Crystal record: NaBrF (I4/mmm)

This crystal was built from CsBrF (I4/mmm) by replacing Cs by Na.

How was it computed?
Structure relaxed by LDA in the program Quantum ESPRESSO. Also run on that structure: the hybrid HSE03 (VASP). Relaxed separately: the machine-learned potential SevenNet-l3i5.

Computing times, on virtual CPUs of a shared server
Method | k-points | One run
LDA (Quantum ESPRESSO) | 7×7×7 | 2.2 min on 2 CPUs
r2SCAN (VASP) | 7×7×7 | not given
HSE03 (VASP) | 4×4×4 | not given
SevenNet-l3i5 | n/a | under 1 s on 1 CPU
One run is the wall time to compute the 6-atom cell from scratch, at fixed geometry with those k-points, plus any analysis of its bands, orbitals and charges, which differs between methods.

A machine-learned potential finds that this structure, once disturbed, distorts and gains at least 45 meV per atom. The formation energy's elemental references include the Br2 molecule.

Where are the atoms?
The crystal is tetragonal (I4/mmm). Its primitive cell in JSON:
{"lattice_angstrom": [[0.0, -3.4147, 0.0], [-3.4147, 0.0, 0.0], [1.7073, -1.7073, -9.1875]], "species": ["F", "F", "Br", "Br", "Na", "Na"], "fractional": [[0.8047, 0.1953, 0.3906], [0.1953, 0.8047, 0.6094], [0.0638, 0.9362, 0.8724], [0.9362, 0.0638, 0.1276], [0.6842, 0.3158, 0.6316], [0.3158, 0.6842, 0.3684]]}

Na has 5 F at 2.21 to 2.42 Å.

What is known of its stability?
At 0 K, LDA finds it unstable against strain.

What does the calculation predict?
Property | Method and value
Band gap (eV) | LDA gives 0.54, HSE03 gives 1.77
Formation energy (eV/atom) | LDA gives −1.929, SevenNet-l3i5 gives −1.775
Volume per atom (Å³) | LDA gives 17.85, SevenNet-l3i5 gives 19.97
Harmonic-mean electron mass (m_e) | LDA gives 0.585
Harmonic-mean hole mass (m_e) | LDA gives 1.01
Highest TO phonon at Γ (cm⁻¹) | LDA gives 365, SevenNet-l3i5 gives 311

In LDA the gap is indirect; the valence edge is mainly Br p.